Computed properties of Ba6PNBi2 (P-6m2)

Ba6PNBi2 was built from Ba3NBi (P63/mmc) by making a 2 + 2 superlattice of N and P (0001) planes (on the ordered crystal's own axes).

How was it computed?
VASP relaxed the cell in PBE, with PBE PAW potentials (N, P, Ba_sv, Bi_d), a 520 eV cutoff, Gaussian smearing of 0.02 eV. That geometry also served for the hybrid HSE06 (VASP).

Computing times, on virtual CPUs of a shared server
Method | k-points | One run
PBE (VASP) | 3×3×2 | 5.9 min on 16 CPUs
HSE06 (VASP) | 2×2×1 | 6.1 min on 12 CPUs
One run is the wall time to compute the 20-atom cell from scratch, at fixed geometry with those k-points, plus any analysis of its bands, orbitals and charges, which differs between methods.

A machine-learned potential finds that this structure, once disturbed, distorts and gains at least 14 meV per atom. Spin-orbit coupling is left out of the properties listed below, though the crystal holds Bi. The formation energy's elemental references include orthorhombic P.

Where are the atoms?
The crystal is hexagonal (P-6m2). Its primitive cell in POSCAR format:
Ba6PNBi2
1.0
7.934 0 0
-3.967 6.8711 0
0 0 14.4312
P N Ba Bi
2 2 12 4
Direct
0 0 0.9959
0 0 0.2541
0 0 0.5054
0 0 0.7446
0.6568 0.8284 0.125
0.6864 0.8432 0.625
0.8375 0.1625 0.3954
0.8375 0.1625 0.8546
0.8375 0.675 0.3954
0.8375 0.675 0.8546
0.325 0.1625 0.3954
0.325 0.1625 0.8546
0.1716 0.3432 0.125
0.1568 0.3136 0.625
0.1716 0.8284 0.125
0.1568 0.8432 0.625
0.3333 0.6667 0.3976
0.3333 0.6667 0.8524
0.6667 0.3333 0.125
0.6667 0.3333 0.625

What does the calculation predict?
Method | Band gap (eV) | Formation energy (eV/atom) | Volume per atom (Å³)
PBE | 0.35 | −0.803 | 39.34
HSE06 | 0.84 | n/a | n/a

In PBE the gap is direct in this ordered cell; the valence edge is mainly Bi p and P p; the conduction edge is mainly Ba s and Bi s.

What is known of its stability?
At 0 K, the machine-learned potential PET-OMat-S+D3(BJ) finds it unstable against strain.